Relaxed structures: NiAu4Cu5

Films of NiAu4Cu5 were cut with (110) or (101) faces. Each has the bulk's composition, and bare surfaces. Indices refer to the conventional cell of the ordered crystal (P4/mmm). On the tetragonal axes of the simpler crystal in which Ni and Au aren't told apart, (110) is of the type {110} and (101) is of the type {501}. The in-plane lattice was held at the bulk's, and all atoms relaxed.

The (110) surface of NiAu4Cu5 (P4/mmm), 7.9 Å film, relaxed in r2SCAN:
40
Lattice="17.3678 0 0 0 3.9846 0 0 0 18.9193" pbc="T T F"
Au 3.172 1.992 6.413
Au 6.906 1.992 6.411
Au 10.462 1.992 6.411
Au 14.196 1.992 6.413
Cu 5.072 0 6.511
Cu 8.684 0 6.526
Cu 12.296 0 6.511
Cu 1.399 0 6.581
Cu 15.968 0 6.581
Ni 0 1.992 6.706
Au 3.312 0 8.447
Au 14.056 0 8.447
Cu 5.077 1.992 8.365
Cu 8.684 1.992 8.44
Cu 12.291 1.992 8.365
Ni 0 0 8.519
Au 6.863 0 8.459
Au 10.504 0 8.459
Cu 1.509 1.992 8.513
Cu 15.859 1.992 8.513
Cu 1.509 0 10.407
Cu 15.859 0 10.407
Ni 0 1.992 10.4
Cu 8.684 0 10.479
Au 3.312 1.992 10.473
Au 6.863 1.992 10.46
Au 10.504 1.992 10.46
Au 14.056 1.992 10.473
Cu 5.077 0 10.554
Cu 12.291 0 10.554
Ni 0 0 12.213
Cu 1.399 1.992 12.338
Cu 15.968 1.992 12.338
Cu 5.072 1.992 12.408
Cu 8.684 1.992 12.394
Cu 12.296 1.992 12.408
Au 3.172 0 12.506
Au 6.906 0 12.508
Au 10.462 0 12.508
Au 14.196 0 12.506

The (110) surface of NiAu4Cu5 (P4/mmm), 7.9 Å film, relaxed in PBEsol:
40
Lattice="17.3648 0 0 0 3.9462 0 0 0 18.9193" pbc="T T F"
Cu 5.075 0 6.538
Cu 12.29 0 6.538
Au 3.199 1.973 6.451
Au 6.898 1.973 6.451
Au 10.467 1.973 6.451
Au 14.166 1.973 6.451
Cu 1.42 0 6.603
Cu 8.682 0 6.554
Cu 15.945 0 6.603
Ni 0 1.973 6.728
Cu 5.082 1.973 8.397
Cu 8.682 1.973 8.447
Cu 12.282 1.973 8.397
Ni 0 0 8.522
Au 3.314 0 8.456
Au 6.87 0 8.467
Au 10.495 0 8.467
Au 14.051 0 8.456
Cu 1.52 1.973 8.518
Cu 15.845 1.973 8.518
Cu 1.52 0 10.401
Cu 15.845 0 10.401
Ni 0 1.973 10.397
Cu 5.082 0 10.522
Cu 8.682 0 10.472
Cu 12.282 0 10.522
Au 3.314 1.973 10.463
Au 6.87 1.973 10.453
Au 10.495 1.973 10.453
Au 14.051 1.973 10.463
Ni 0 0 12.192
Cu 1.42 1.973 12.316
Cu 15.945 1.973 12.316
Cu 5.075 1.973 12.381
Cu 8.682 1.973 12.365
Cu 12.29 1.973 12.381
Au 3.199 0 12.468
Au 6.898 0 12.469
Au 10.467 0 12.469
Au 14.166 0 12.468

The (110) surface of NiAu4Cu5 (P4/mmm), 7.9 Å film, relaxed in r2SCAN+rVV10:
40
Lattice="17.2384 0 0 0 3.9698 0 0 0 18.9193" pbc="T T F"
Au 3.156 1.985 6.421
Au 6.849 1.985 6.419
Au 10.389 1.985 6.419
Au 14.083 1.985 6.421
Cu 5.032 0 6.511
Cu 8.619 0 6.526
Cu 12.207 0 6.511
Cu 1.393 0 6.576
Cu 15.846 0 6.576
Ni 0 1.985 6.699
Cu 5.039 1.985 8.377
Cu 8.619 1.985 8.441
Cu 12.2 1.985 8.377
Ni 0 0 8.515
Au 3.283 0 8.45
Au 6.813 0 8.462
Au 10.425 0 8.462
Au 13.956 0 8.45
Cu 1.494 1.985 8.512
Cu 15.745 1.985 8.512
Cu 1.494 0 10.407
Cu 15.745 0 10.407
Ni 0 1.985 10.404
Cu 5.039 0 10.542
Cu 8.619 0 10.478
Cu 12.2 0 10.542
Au 3.283 1.985 10.469
Au 6.813 1.985 10.457
Au 10.425 1.985 10.457
Au 13.956 1.985 10.469
Ni 0 0 12.22
Cu 1.393 1.985 12.343
Cu 15.846 1.985 12.343
Cu 5.032 1.985 12.408
Cu 8.619 1.985 12.393
Cu 12.207 1.985 12.408
Au 3.156 0 12.498
Au 6.849 0 12.5
Au 10.389 0 12.5
Au 14.083 0 12.498

The (101) surface of NiAu4Cu5 (P4/mmm), 11.0 Å film, relaxed in r2SCAN:
40
Lattice="17.5949 0 0 0 2.8175 0 0 0 23.5711" pbc="T T F"
Au 10.653 0 6.424
Cu 0.766 1.409 6.796
Au 14.295 0 7.036
Cu 4.805 1.409 7.238
Cu 8.781 1.409 7.629
Au 2.71 0 7.785
Ni 16.769 0 7.922
Cu 12.253 1.409 7.961
Au 6.669 0 8.365
Cu 15.19 1.409 9.099
Cu 0.632 1.409 9.268
Au 10.318 0 9.373
Cu 4.543 1.409 9.647
Au 13.164 0 10.072
Cu 8.171 1.409 10.149
Ni 16.612 0 10.521
Au 2.426 0 10.628
Au 6.213 0 11.324
Cu 11.284 1.409 11.408
Cu 14.904 1.409 11.654
Cu 0.476 1.409 11.917
Au 9.167 0 12.247
Cu 4.096 1.409 12.163
Au 12.954 0 12.943
Ni 16.363 0 13.05
Cu 7.21 1.409 13.422
Au 2.216 0 13.499
Cu 10.837 1.409 13.924
Au 5.062 0 14.198
Cu 14.748 1.409 14.303
Cu 0.191 1.409 14.473
Au 8.711 0 15.207
Ni 16.207 0 15.649
Cu 3.127 1.409 15.611
Au 12.67 0 15.786
Cu 6.599 1.409 15.942
Cu 10.576 1.409 16.334
Au 1.086 0 16.535
Cu 14.615 1.409 16.775
Au 4.727 0 17.147

The (101) surface of NiAu4Cu5 (P4/mmm), 11.0 Å film, relaxed in PBEsol:
40
Lattice="17.5875 0 0 0 2.7904 0 0 0 23.5711" pbc="T T F"
Au 10.585 0 6.483
Cu 0.785 1.395 6.827
Au 14.255 0 7.113
Cu 4.787 1.395 7.26
Cu 8.718 1.395 7.675
Au 2.706 0 7.861
Ni 16.756 0 7.934
Cu 12.199 1.395 7.981
Au 6.623 0 8.431
Cu 15.187 1.395 9.129
Cu 0.647 1.395 9.281
Au 10.286 0 9.388
Cu 4.514 1.395 9.665
Au 13.142 0 10.061
Cu 8.147 1.395 10.181
Ni 16.618 0 10.533
Au 2.417 0 10.665
Au 6.191 0 11.337
Cu 11.284 1.395 11.392
Cu 14.884 1.395 11.64
Cu 0.49 1.395 11.931
Au 9.183 0 12.234
Cu 4.09 1.395 12.179
Au 12.957 0 12.906
Ni 16.343 0 13.038
Cu 7.227 1.395 13.39
Au 2.231 0 13.511
Cu 10.86 1.395 13.906
Au 5.088 0 14.183
Cu 14.727 1.395 14.29
Cu 0.187 1.395 14.442
Au 8.751 0 15.14
Ni 16.206 0 15.637
Cu 3.175 1.395 15.59
Au 12.668 0 15.71
Cu 6.656 1.395 15.896
Cu 10.586 1.395 16.311
Au 1.119 0 16.458
Cu 14.589 1.395 16.744
Au 4.789 0 17.088

The (101) surface of NiAu4Cu5 (P4/mmm), 11.0 Å film, relaxed in r2SCAN+rVV10:
40
Lattice="17.4654 0 0 0 2.8071 0 0 0 23.5711" pbc="T T F"
Au 10.594 0 6.456
Cu 0.772 1.404 6.788
Au 14.18 0 7.035
Cu 4.778 1.404 7.233
Cu 8.717 1.404 7.645
Au 2.694 0 7.817
Ni 16.646 0 7.91
Cu 12.171 1.404 8
Au 6.618 0 8.393
Cu 15.079 1.404 9.093
Cu 0.63 1.404 9.258
Au 10.243 0 9.389
Cu 4.5 1.404 9.643
Au 13.08 0 10.09
Cu 8.112 1.404 10.166
Ni 16.491 0 10.514
Au 2.397 0 10.633
Au 6.159 0 11.323
Cu 11.208 1.404 11.414
Cu 14.805 1.404 11.656
Cu 0.462 1.404 11.915
Au 9.108 0 12.248
Cu 4.059 1.404 12.158
Au 12.87 0 12.938
Ni 16.242 0 13.057
Cu 7.156 1.404 13.405
Au 2.187 0 13.481
Cu 10.767 1.404 13.928
Au 5.024 0 14.182
Cu 14.638 1.404 14.313
Cu 0.189 1.404 14.478
Au 8.65 0 15.178
Cu 3.097 1.404 15.571
Ni 16.087 0 15.661
Au 12.573 0 15.755
Cu 6.55 1.404 15.926
Cu 10.489 1.404 16.338
Au 1.087 0 16.537
Cu 14.496 1.404 16.783
Au 4.673 0 17.115
